Computed properties of Y2Rh5P2 (P4/mmm)

The starting structure is a calculated one from the Alexandria database (agm005568175).

The geometry is from r2SCAN (our DFT code, 500 eV cutoff) under symmetry constraints. Values from the hybrid HSE06 (our DFT code), PBEsol (our DFT code) and the machine-learned potential PET-OMat-S follow a separate relaxation.

Computing times, on virtual CPUs of a shared AMD EPYC server
Method | k-points | One run
r2SCAN (our DFT code) | 7×7×4 | 38 s on 1 CPU
r2SCAN (VASP) | 7×7×4 | not given
PBEsol (our DFT code) | 7×7×4 | 20 s on 1 CPU
TM (VASP) | 7×7×4 | not given
r2SCAN+rVV10 (our DFT code) | 7×7×4 | 24 s on 1 CPU
HSE06 (our DFT code) | 7×7×4 | 49 s on 4 CPUs
PET-OMat-S | n/a | under 1 s on 1 CPU
PBEsol+DMFT (w2dynamics) | 8×8×4 | not given
One run is the wall time to compute the 9-atom cell from scratch, at fixed geometry with those k-points, plus any analysis of its bands, orbitals and charges, which differs between methods. DMFT's k-points and times are for primitive cells, which can have fewer atoms, and one run covers its bands and all the iterations of its loop.

The formation energy's elemental references include orthorhombic P. HSE06 tends to make a metal's bands too wide and its moments too large, so a GGA is often nearer to measurement. The density of states is a broadened average over interpolated bands, and can be 20% or more from the value at the Fermi level itself.

The crystal is tetragonal (P4/mmm). Its primitive cell in extended XYZ format, in Å:
9
Lattice="4.0764 0 0 0 4.0764 0 0 0 8.6825" pbc="T T T"
P 2.038 2.038 3.119
P 2.038 2.038 5.563
Y 0 0 0
Y 0 0 4.341
Rh 2.038 2.038 0
Rh 0 2.038 2.103
Rh 0 2.038 6.579
Rh 2.038 0 2.103
Rh 2.038 0 6.579

Property | r2SCAN | HSE06 | PBEsol | PET-OMat-S
Formation energy (eV/atom) | −1.077 | −1.240 | −1.026 | −0.999
Volume per atom (Å³) | 16.03 | 15.84 | 15.68 | 16.32
Bulk modulus (GPa) | n/a | n/a | 169 | 141
Density of states at E_F (states/eV per atom) | 0.46 | 0.36 | 0.47 | n/a
Shear modulus (GPa) | n/a | n/a | 89 | 80
Debye temperature from elasticity (K) | n/a | n/a | 419 | 401
Highest phonon at Γ (cm⁻¹) | n/a | n/a | 400 | 387

It has no band gap in r2SCAN, and the states at the Fermi level are mainly Rh d. It has none in HSE06 either. With 10×10×5 k-points in place of 7×7×4, r2SCAN gives a density of states at E_F of 0.41 states/eV per atom. Dynamical mean-field theory (PBEsol+DMFT in w2dynamics; U = 4.5 eV and J = 0.67 eV on Rh d; a static U of 2 eV on P p) describes the paramagnet at 600 K. Such results depend on U and J, and some true Mott insulators stay metals. The paramagnet is a Fermi liquid. It has a mass enhancement of 1.1 and no large unscreened d moment.

At 0 K, PBEsol finds no imaginary vibration at the zone centre.